Computed properties of Ti5FeZn4 (P4/mmm)

Ti5FeZn4 was modelled from Zr5FeZn4 (P4/mmm) by replacing Zr by Ti.

How was it computed?
We optimised the atoms and lattice with plane-wave PBEsol in VASP, keeping the symmetry. For comparison we relaxed it with the machine-learned potential SevenNet-l3i5.

Computing times, on virtual CPUs of a shared AMD EPYC server
Method | k-points | One run
PBEsol (VASP) | 10×10×2 | not given
r2SCAN (our DFT code) | 10×10×2 | 93 s on 1 CPU
SevenNet-l3i5 | n/a | under 1 s on 1 CPU
PBEsol+DMFT (w2dynamics) | 12×12×2 | not given
One run is the wall time to compute the 10-atom cell from scratch, at fixed geometry with those k-points, plus any analysis of its bands, orbitals and charges, which differs between methods. DMFT's k-points and times are for primitive cells, which can have fewer atoms, and one run covers its bands and all the iterations of its loop.

The anisotropy is the energy with the spins across an axis, as a mean over such directions, less that with them along it. Here that axis is the crystal's main axis of symmetry. It is the spin-orbit part alone, with no dipolar or shape energy, for a perfectly ordered crystal at 0 K, from the magnetic force theorem on a finer k-mesh than the one listed (in the first method, 22×22×4). In tests on 17 metals, PBEsol gave the measured sign for 16, but came within a factor of two for only 10. The spins were started parallel, and another order may lie lower.

What does the calculation predict?
Property | Method and value
Formation energy (eV/atom) | PBEsol gives −0.248, SevenNet-l3i5 gives −0.298
Spin moment per atom (μB) | PBEsol gives 0.02
Volume per atom (Å³) | PBEsol gives 14.41, SevenNet-l3i5 gives 15.14
Magnetocrystalline anisotropy (positive for an easy axis), in meV/atom | PBEsol gives −0.001

It has no band gap in PBEsol, and the states at the Fermi level are mainly Ti d. The hybrid HSE06 in our DFT code has no result, as its electronic state failed the program's own checks. Dynamical mean-field theory (PBEsol+DMFT in w2dynamics; U = 6.6 eV and J = 0.82 eV on Fe d; U = 3.7 eV and J = 0.57 eV on Ti d) describes the paramagnet at 600 K. Such results depend on U and J. The paramagnet is a Fermi liquid. It has a mass enhancement of 1.3 and no large unscreened d moment.

What is known of its stability?
At 0 K, PBEsol in our DFT code finds no imaginary vibration at the zone centre, though SevenNet-l3i5 finds it unstable, with imaginary vibration at the zone centre (down to 66i cm⁻¹).

Where are the atoms?
The crystal is tetragonal (P4/mmm). Its primitive cell in extended XYZ format, in Å:
10
Lattice="2.9856 0 0 0 2.9856 0 0 0 16.1632" pbc="T T T"
Fe 1.493 1.493 8.082
Zn 1.493 1.493 1.671
Zn 1.493 1.493 14.492
Zn 1.493 1.493 4.998
Zn 1.493 1.493 11.165
Ti 0 0 0
Ti 0 0 3.344
Ti 0 0 12.819
Ti 0 0 6.667
Ti 0 0 9.496